Relaxed structures: Hg2Be2SeTe3

Biaxial strain was applied to Hg2Be2SeTe3 in the (10-10) plane. Positive strain is tensile. Indices refer to the conventional cell of the ordered crystal (P3m1). The atoms and the rest of the lattice relaxed, so that the only stress is the imposed one.

Hg2Be2SeTe3 (P3m1), relaxed in r2SCAN-L (VASP):
{"group": "P3m1", "cell": {"a": 4.215, "c": 14.364}, "sites": [["Be", "1a", 0, 0, 0.7624], ["Be", "1c", "2/3", "1/3", 0.9869], ["Hg", "1a", 0, 0, 0.2523], ["Hg", "1c", "2/3", "1/3", 0.5145], ["Se", "1a", 0, 0, 0.4349], ["Te", "1a", 0, 0, 0.9334], ["Te", "1c", "2/3", "1/3", 0.1553], ["Te", "1c", "2/3", "1/3", 0.7103]]}

Hg2Be2SeTe3 (P3m1), +0.8% biaxial strain in the (10-10) plane, relaxed in r2SCAN (VASP):
{"group": "Cm", "cell": {"a": 7.254, "b": 4.253, "c": 14.343, "beta": 90.01}, "sites": [["Be", "2a", 0.0016, 0, 0.2387], ["Be", "2a", 0.3335, 0, 0.0116], ["Hg", "2a", 0.3328, 0, 0.4876], ["Hg", "2a", 0.4983, 0.5, 0.7473], ["Se", "2a", 0.4971, 0.5, 0.565], ["Te", "2a", 0.3349, 0, 0.8416], ["Te", "2a", 0.3356, 0, 0.292], ["Te", "2a", 0.4995, 0.5, 0.0662]]}

Hg2Be2SeTe3 (P3m1), +0.8% biaxial strain in the (10-10) plane, relaxed in PBEsol (VASP):
{"group": "Cm", "cell": {"a": 7.189, "b": 4.216, "c": 14.223, "beta": 90.01}, "sites": [["Be", "2a", 0.0013, 0, 0.239], ["Be", "2a", 0.3335, 0, 0.0125], ["Hg", "2a", 0.333, 0, 0.4874], ["Hg", "2a", 0.4984, 0.5, 0.7472], ["Se", "2a", 0.4972, 0.5, 0.5646], ["Te", "2a", 0.335, 0, 0.8419], ["Te", "2a", 0.3356, 0, 0.2914], ["Te", "2a", 0.4993, 0.5, 0.066]]}

Hg2Be2SeTe3 (P3m1), +0.8% biaxial strain in the (10-10) plane, relaxed in r2SCAN-L (VASP):
{"group": "Cm", "cell": {"a": 7.245, "b": 4.249, "c": 14.478, "beta": 90.01}, "sites": [["Be", "2a", 0.0016, 0, 0.2372], ["Be", "2a", 0.3332, 0, 0.0129], ["Hg", "2a", 0.333, 0, 0.4852], ["Hg", "2a", 0.4985, 0.5, 0.7475], ["Se", "2a", 0.4971, 0.5, 0.5655], ["Te", "2a", 0.3351, 0, 0.8449], ["Te", "2a", 0.3356, 0, 0.2899], ["Te", "2a", 0.4993, 0.5, 0.0668]]}

Hg2Be2SeTe3 (P3m1), +1.6% biaxial strain in the (10-10) plane, relaxed in r2SCAN (VASP):
{"group": "Cm", "cell": {"a": 7.206, "b": 4.287, "c": 14.457, "beta": 90.04}, "sites": [["Be", "2a", 0.1668, 0.5, 0.9886], ["Be", "2a", 0.4971, 0.5, 0.7616], ["Hg", "2a", 0.0027, 0, 0.2529], ["Hg", "2a", 0.1675, 0.5, 0.5126], ["Se", "2a", 0.0056, 0, 0.4347], ["Te", "2a", 0.0014, 0, 0.9336], ["Te", "2a", 0.1624, 0.5, 0.7078], ["Te", "2a", 0.1631, 0.5, 0.1582]]}

Hg2Be2SeTe3 (P3m1), +1.6% biaxial strain in the (10-10) plane, relaxed in PBEsol (VASP):
{"group": "Cm", "cell": {"a": 7.141, "b": 4.249, "c": 14.336, "beta": 90.04}, "sites": [["Be", "2a", 0.0022, 0, 0.2387], ["Be", "2a", 0.3333, 0, 0.0121], ["Hg", "2a", 0.3329, 0, 0.4872], ["Hg", "2a", 0.4975, 0.5, 0.747], ["Se", "2a", 0.4947, 0.5, 0.565], ["Te", "2a", 0.337, 0, 0.842], ["Te", "2a", 0.3375, 0, 0.2917], ["Te", "2a", 0.4982, 0.5, 0.0662]]}

Hg2Be2SeTe3 (P3m1), +1.6% biaxial strain in the (10-10) plane, relaxed in r2SCAN-L (VASP):
{"group": "Cm", "cell": {"a": 7.196, "b": 4.282, "c": 14.593, "beta": 90.04}, "sites": [["Be", "2a", 0.0028, 0, 0.2369], ["Be", "2a", 0.3328, 0, 0.0126], ["Hg", "2a", 0.332, 0, 0.485], ["Hg", "2a", 0.4983, 0.5, 0.7473], ["Se", "2a", 0.4939, 0.5, 0.5659], ["Te", "2a", 0.3375, 0, 0.2901], ["Te", "2a", 0.3377, 0, 0.8451], ["Te", "2a", 0.4983, 0.5, 0.067]]}

Hg2Be2SeTe3 (P3m1), +2.4% biaxial strain in the (10-10) plane, relaxed in r2SCAN (VASP):
{"group": "Cm", "cell": {"a": 7.161, "b": 4.321, "c": 14.57, "beta": 90.06}, "sites": [["Be", "2a", 0.004, 0, 0.2381], ["Be", "2a", 0.3328, 0, 0.0111], ["Hg", "2a", 0.332, 0, 0.4873], ["Hg", "2a", 0.4967, 0.5, 0.7469], ["Se", "2a", 0.4918, 0.5, 0.5657], ["Te", "2a", 0.339, 0, 0.8419], ["Te", "2a", 0.3393, 0, 0.2924], ["Te", "2a", 0.4977, 0.5, 0.0666]]}

Hg2Be2SeTe3 (P3m1), +2.4% biaxial strain in the (10-10) plane, relaxed in PBEsol (VASP):
{"group": "Cm", "cell": {"a": 7.095, "b": 4.283, "c": 14.449, "beta": 90.07}, "sites": [["Be", "2a", 0.0031, 0, 0.2384], ["Be", "2a", 0.3332, 0, 0.0117], ["Hg", "2a", 0.3327, 0, 0.4871], ["Hg", "2a", 0.4966, 0.5, 0.7469], ["Se", "2a", 0.4923, 0.5, 0.5653], ["Te", "2a", 0.339, 0, 0.8421], ["Te", "2a", 0.3393, 0, 0.292], ["Te", "2a", 0.4972, 0.5, 0.0664]]}

Hg2Be2SeTe3 (P3m1), +2.4% biaxial strain in the (10-10) plane, relaxed in r2SCAN-L (VASP):
{"group": "Cm", "cell": {"a": 7.149, "b": 4.316, "c": 14.708, "beta": 90.06}, "sites": [["Be", "2a", 0.1676, 0.5, 0.9876], ["Be", "2a", 0.496, 0.5, 0.7634], ["Hg", "2a", 0.0022, 0, 0.2528], ["Hg", "2a", 0.1687, 0.5, 0.5152], ["Se", "2a", 0.0089, 0, 0.4338], ["Te", "2a", 0.0026, 0, 0.9328], ["Te", "2a", 0.1601, 0.5, 0.1547], ["Te", "2a", 0.1607, 0.5, 0.7097]]}

Hg2Be2SeTe3 (P3m1), +2.4% biaxial strain in the (10-10) plane, other dimensions held, relaxed in r2SCAN (VASP):
{"group": "Cm", "cell": {"a": 7.309, "b": 4.321, "c": 14.57, "beta": 90.0}, "sites": [["Be", "2a", 0.0026, 0, 0.7618], ["Be", "2a", 0.3331, 0, 0.9893], ["Hg", "2a", 0.3325, 0, 0.5115], ["Hg", "2a", 0.4978, 0.5, 0.2524], ["Se", "2a", 0.4956, 0.5, 0.4346], ["Te", "2a", 0.3358, 0, 0.1592], ["Te", "2a", 0.3365, 0, 0.7075], ["Te", "2a", 0.4993, 0.5, 0.9339]]}

Hg2Be2SeTe3 (P3m1), +2.4% biaxial strain in the (10-10) plane, other dimensions held, relaxed in PBEsol (VASP):
{"group": "Cm", "cell": {"a": 7.244, "b": 4.283, "c": 14.449, "beta": 90.0}, "sites": [["Be", "2a", 0.002, 0, 0.7614], ["Be", "2a", 0.3335, 0, 0.9886], ["Hg", "2a", 0.3329, 0, 0.5116], ["Hg", "2a", 0.4977, 0.5, 0.2524], ["Se", "2a", 0.4959, 0.5, 0.435], ["Te", "2a", 0.3358, 0, 0.159], ["Te", "2a", 0.3364, 0, 0.7079], ["Te", "2a", 0.4992, 0.5, 0.9341]]}

Hg2Be2SeTe3 (P3m1), +2.4% biaxial strain in the (10-10) plane, other dimensions held, relaxed in r2SCAN-L (VASP):
{"group": "Cm", "cell": {"a": 7.301, "b": 4.316, "c": 14.708, "beta": 90.0}, "sites": [["Be", "2a", 0.0026, 0, 0.7633], ["Be", "2a", 0.333, 0, 0.988], ["Hg", "2a", 0.3322, 0, 0.5139], ["Hg", "2a", 0.4983, 0.5, 0.2521], ["Se", "2a", 0.4954, 0.5, 0.4341], ["Te", "2a", 0.3362, 0, 0.1558], ["Te", "2a", 0.3365, 0, 0.7096], ["Te", "2a", 0.4992, 0.5, 0.9333]]}
